Relaxed structures: LiAlS2

In LiAlS2, a fraction x of the Al atoms was replaced by Ga. Every composition used one cell of 8 atoms with 2 of these sites, and the atoms and the lattice relaxed.

LiAlS2 (I-42d), relaxed in rVV10 (VASP):
{"group": "I-42d", "cell": {"a": 5.563, "c": 10.304}, "sites": [["Al", "4b", 0, 0, 0.5], ["Li", "4a", 0, 0, 0], ["S", "8d", 0.2273, 0.75, 0.625]]}

LiAlS2 (I-42d), relaxed in optPBE-vdW (VASP):
{"group": "I-42d", "cell": {"a": 5.583, "c": 10.306}, "sites": [["Al", "4b", 0, 0, 0.5], ["Li", "4a", 0, 0, 0], ["S", "8d", 0.2254, 0.75, 0.625]]}

LiAlS2 (I-42d), relaxed in rSCAN (GPAW):
{"group": "I-42d", "cell": {"a": 5.569, "c": 10.193}, "sites": [["Al", "4b", 0, 0, 0.5], ["Li", "4a", 0, 0, 0], ["S", "8d", 0.2222, 0.75, 0.625]]}

LiAlS2 (I-42d), relaxed in B3LYP (our DFT code):
{"group": "I-42d", "cell": {"a": 5.6, "c": 10.353}, "sites": [["Al", "4b", 0, 0, 0.5], ["Li", "4a", 0, 0, 0], ["S", "8d", 0.2212, 0.75, 0.625]]}

LiAlS2 (I-42d), relaxed in rev-vdW-DF2 (CP2K):
{"group": "I-42d", "cell": {"a": 5.564, "c": 10.231}, "sites": [["Al", "4b", 0, 0, 0.5], ["Li", "4a", 0, 0, 0], ["S", "8d", 0.2263, 0.75, 0.625]]}

LiGaS2 (I-42d), relaxed in r2SCAN (our DFT code):
{"group": "I-42d", "cell": {"a": 5.577, "c": 10.278}, "sites": [["Ga", "4b", 0, 0, 0.5], ["Li", "4a", 0, 0, 0], ["S", "8d", 0.2281, 0.75, 0.625]]}

LiGaS2 (I-42d), relaxed in B3LYP (our DFT code):
{"group": "I-42d", "cell": {"a": 5.618, "c": 10.495}, "sites": [["Ga", "4b", 0, 0, 0.5], ["Li", "4a", 0, 0, 0], ["S", "8d", 0.2287, 0.75, 0.625]]}
